Triclinic Cs3MnF6 from first principles

The starting structure is that of CsRb2MoF6 (Fm-3m), with Mo replaced by Mn, and Rb replaced by Cs.

Method
VASP relaxed the atoms and the lattice in PBE+U, with PBE PAW potentials (F, Mn_pv, Cs_sv), a 520 eV cutoff, Gaussian smearing of 0.05 eV, U = 3.9 eV on Mn d and 4×4×4 k-points along the computed cell's own vectors. r2SCAN was run once at that geometry, with no U, from the same starting spins. The spins are collinear and spin–orbit coupling is left out, so no moment has an orbital part. An atom's moment is the part within a sphere round it, so the atoms' moments needn't add up to the cell's. In a test, such moments on V to Ni lay typically 0.2 to 0.4 μB from measured ordered moments. In a test, a search of spin orders like the one below ended with antiparallel spins for three in four known antiferromagnets, and with parallel ones for seven in eight ferromagnets.

Computing times, on virtual CPUs of a shared Intel Xeon server
Method | k-points | Work | Runs | Total CPU time
PBE+U (VASP) | 4×4×4 | 1 cell of 10 atoms, relaxed | 42 | 14 h
r2SCAN (VASP) | 4×4×4 | 1 cell of 10 atoms, fixed geometry | 1 | 59 min
A total includes any relaxation, mostly from another method's geometry, and further runs for band edges, spin states, other properties or references, whose cells and meshes can differ.

The PBE+U formation energy is against the pure elements, each relaxed by the same method but with no U on Mn. It includes the fitted corrections of Wang et al. (2021) that the Materials Project uses: −0.462 eV for each F and −1.668 eV for each Mn. In a test on known compounds, such values lay typically 0.05 eV per atom from measured enthalpies, and over 0.18 in one case of ten. It doesn't show whether the crystal is stable against other compounds.

Structure
The crystal is triclinic (P-1). Its 10-atom cell in JSON:
{"lattice_angstrom": [[-0.0011, 5.0271, 4.6404], [4.687, -0.04, 4.6793], [4.6595, 5.0384, -0.0125]], "species": ["F", "F", "F", "F", "F", "F", "Mn", "Cs", "Cs", "Cs"], "fractional": [[0.2547, 0.1313, 0.7398], [0.1323, 0.7373, 0.8776], [0.7386, 0.8712, 0.2608], [0.2076, 0.8034, 0.2156], [0.7857, 0.1991, 0.785], [0.861, 0.2652, 0.123], [0.9967, 0.0013, 0.0003], [0.2479, 0.2453, 0.2496], [0.7454, 0.7572, 0.751], [0.4967, 0.5013, 0.5003]]}

Spin moments in μB, in the same order of atoms:
PBE+U: −0.01 −0.01 −0.01 0.05 0.05 −0.01 3.83 0.00 0.00 0.00
r2SCAN: 0.01 0.01 0.01 0.06 0.06 0.01 3.75 0.00 0.00 0.00

Results
Net spin moment of the 10-atom cell: PBE+U gives 4.00 μB, r2SCAN gives 4.00 μB
Formation energy: PBE+U gives −2.973 eV/atom
Volume: PBE+U gives 22.04 Å³ per atom

In PBE+U the state given has parallel spins, and a gap at the computed k-points. Its spins started with sizes of 5 μB on Mn. The crystal was first relaxed from a start with parallel spins, and two other patterns of signs were then tried at that geometry. The first state was taken further. The nearest other had antiparallel spins that cancel, and lay within 1 meV per atom of Mn of it, above or below. So small a difference leaves the true order open. While the symmetry was kept, the lowest of these states had partly filled d levels and no gap. So it was relaxed again with no symmetry, which lets the d orbitals fill otherwise. That lowered it by 51 meV per atom, and gave the structure and values here. The orders weren't compared again. Any distortions of under 0.02 Å were then averaged out. The crystal started in the space group Fm-3m and ended in P-1. That change may belong to this one state at 0 K, and need not be seen in a sample.